LiIrS2 (P-3m1)

The starting structure is a calculated one, made by putting other elements into a structure from the Materials Project or the Crystallography Open Database and relaxing it with the learned potential PET-OMat.

We optimised the atoms and lattice with plane-wave r2SCAN in VASP, keeping the symmetry. We then ran G0W0@HSE06 (VASP) on the result.

Computing times, on virtual CPUs of a shared Intel Xeon server
Method | k-points | One run
r2SCAN (VASP) | 9×9×5 | not given
TPSS (Quantum ESPRESSO) | 9×9×5 | 2.5 min on 1 CPU
TASK (GPAW) | 9×9×5 | not given
HSE06 (Quantum ESPRESSO) | 5×5×3 | 3.6 min on 6 CPUs
HSE12 (VASP) | 5×5×3 | not given
G0W0@HSE06 (VASP) | 5×5×3 | not given
evGW0@r2SCAN (VASP) | 5×5×3 | not given
RPA@r2SCAN (VASP) | n/a | not given
One run is the wall time to compute the 4-atom cell from scratch, at fixed geometry with those k-points, plus any analysis of its bands, orbitals and charges, which differs between methods. The RPA's time for a cell covers about twenty starts of its program, on the primitive cell and several k-meshes, which count as one run.

The G0W0@HSE06 k-mesh misses a band edge, which was reached by a step of 0.11 eV along the r2SCAN bands. Spin-orbit coupling is left out of the properties listed below, though the crystal holds Ir. The formation energy's elemental references include the S8 molecule. For the thermal conductivity, force constants were fitted to randomly displaced supercells, with k-meshes of their own, for the phonons' Boltzmann equation with three-phonon, four-phonon and isotope scattering. The crystal is perfect, ordered and at its 0 K volume, and conduction and scattering by electrons are left out. With r2SCAN or PBEsol, half of about 90 measured crystals came within a fifth and nine in ten within a factor of 2, not counting the softest and most anharmonic, for which no value is given. Where no program gave Born charges under r2SCAN, PBEsol's were used, which in eleven tests changed a value by up to 4%. A learned potential lacks long-range dipole forces, and is typically 10 to 25% from DFT.

Band gap (eV): r2SCAN gives 1.39, G0W0@HSE06 gives 2.29
Formation energy (eV/atom): r2SCAN gives −0.905
Volume per atom (Å³): r2SCAN gives 15.86
Mean lattice thermal conductivity at 300 K (W/(m K)): r2SCAN gives 13.7

In r2SCAN the gap is indirect; the valence edge is mainly Ir d and S p; the conduction edge is mainly Ir d. The self-consistent evGW0@r2SCAN in the program VASP gives a band gap of 1.99 eV.

At 0 K, PBEsol in the program GPAW finds no imaginary vibration at the zone centre. The RPA's numerical error is about 5 meV per atom in a crystal with a clear gap and 15 in one without, or at times three times that, so it doesn't resolve smaller differences. In RPA@r2SCAN (VASP), at the r2SCAN geometry, this crystal's formation energy from the elements is −0.910 eV/atom.

The crystal is trigonal (P-3m1). Its primitive cell in extended XYZ format, in Å:
4
Lattice="3.6186 0 0 -1.8093 3.1338 0 0 0 5.5936" pbc="T T T"
Li 0 0 0
S 0 2.089 1.614
S 1.809 1.045 3.98
Ir 0 0 2.797